Monoclinic Si6H22N2O6P2 from first principles

This crystal was derived from C6H22N2O6P2 (P21/c) by replacing C by Si.

r2SCAN+D3(BJ): meta-GGA DFT (our DFT code), gave the structure
G0W0@r2SCAN: many-body GW (VASP), at the r2SCAN+D3(BJ) geometry

Computing times, on virtual CPUs of a shared AMD EPYC server
Method | k-points | One run
r2SCAN+D3(BJ) (our DFT code) | 4×2×1 | 73 s on 2 CPUs
r2SCAN+D3(BJ) (VASP) | 4×2×1 | not given
r2SCAN+rVV10 (VASP) | 4×2×1 | not given
TASK (VASP) | 4×2×1 | not given
PBE0 (our DFT code) | 2×1×1 | 45 s on 2 CPUs
HSE06+D3(BJ) (our DFT code) | 3×2×1 | 92 s on 2 CPUs
G0W0@r2SCAN (VASP) | 2×2×1 | not given
One run is the wall time to compute the 76-atom cell from scratch, at fixed geometry with those k-points, plus any analysis of its bands, orbitals and charges, which differs between methods. Semilocal runs correct the energies, forces and stresses of HSE06+D3(BJ) (our DFT code) for a coarse k-mesh, and a single run's time leaves them out.

An atom moved by 1.6 Å as the cell relaxed, so its bonds may not be those that it was built with. The cell's proportions changed by 40% as it relaxed. The G0W0@r2SCAN gap is rough, as its basis and k-mesh aren't fully converged. The formation energy's elemental references include orthorhombic P.

The crystal is monoclinic, P21/c (No. 14), with a = 5.935 Å, b = 8.826 Å, c = 17.259 Å, β = 93.7°. Its sites are H 4e (0.731, 0.071, 0.1892), 4e (0.774, 0.279, 0.0977), 4e (0.193, 0.341, 0.0740), 4e (0.121, 0.170, 0.1790), 4e (0.326, 0.477, 0.4537), 4e (0.256, 0.851, 0.0570), 4e (0.211, 0.199, 0.4334), 4e (0.555, 0.307, 0.2796), 4e (0.174, 0.847, 0.2336), 4e (0.623, 0.457, 0.2223), 4e (0.141, 0.572, 0.1577); Si 4e (0.636, 0.215, 0.1578), 4e (0.260, 0.196, 0.1119), 4e (0.190, 0.000, 0.0222); N 4e (0.662, 0.346, 0.2394); O 4e (0.406, 0.140, 0.3227), 4e (0.073, 0.331, 0.3208), 4e (0.016, 0.046, 0.3384); P 4e (0.184, 0.189, 0.3521).

Property | Method and value
Band gap (eV) | r2SCAN+D3(BJ) gives 4.43, G0W0@r2SCAN gives 6.48
Formation energy (eV/atom) | r2SCAN+D3(BJ) gives −0.571
Volume per atom (Å³) | r2SCAN+D3(BJ) gives 11.87

In r2SCAN+D3(BJ) the gap is nearly direct; the valence edge is mainly Si p.

At 0 K, rVV10 in our DFT code finds no imaginary vibration at the zone centre.